Relaxed structures: GaAlO3

One point defect at a time was put into GaAlO3: Al vacancy (6-fold site); Ga vacancy (6-fold site). The perfect cell has 30 atoms. Its lattice was held, and the atoms relaxed.

A neutral Al vacancy (6-fold site) in GaAlO3 (Cm), 30-atom cell, spin-polarized, relaxed in PBE (VASP):
29
Lattice="1.3644 -5.63 -3.0114 -6.7679 2.8151 -1.5057 5.4035 2.8149 -4.517" pbc="T T T"
O -0.282 1.481 -7.562
Ga 2.226 -0.933 -7.539
O 4.125 -0.627 -7.281
O 2.663 -2.25 -5.983
Al 4.64 -1.887 -6.007
Ga -0.73 -1.651 -6.039
O -1.863 -0.2 -6.014
O 1.829 0.332 -6.011
Al 0.652 1.667 -6.025
O 1.049 3.408 -6.046
O 1.228 -4.19 -4.5
O -3.393 -2.397 -4.492
O 0.35 -1.667 -4.512
Al -4.651 -1.118 -4.484
Ga 2.157 -0.89 -4.541
O 4.197 -0.647 -4.531
O -4.116 0.596 -4.539
Al -2.128 0.955 -4.532
Ga 4.699 1.159 -4.498
O -0.28 1.437 -4.493
O -1.018 4.212 -4.515
O 3.295 2.334 -4.236
O -2.081 -0.466 -3.307
O -2.632 2.228 -3.248
Ga -0.749 -1.713 -3.014
O 1.898 0.356 -3.048
Al 0.712 1.689 -3.033
Ga -4.504 1.896 -2.979
O 0.24 -1.188 -1.516
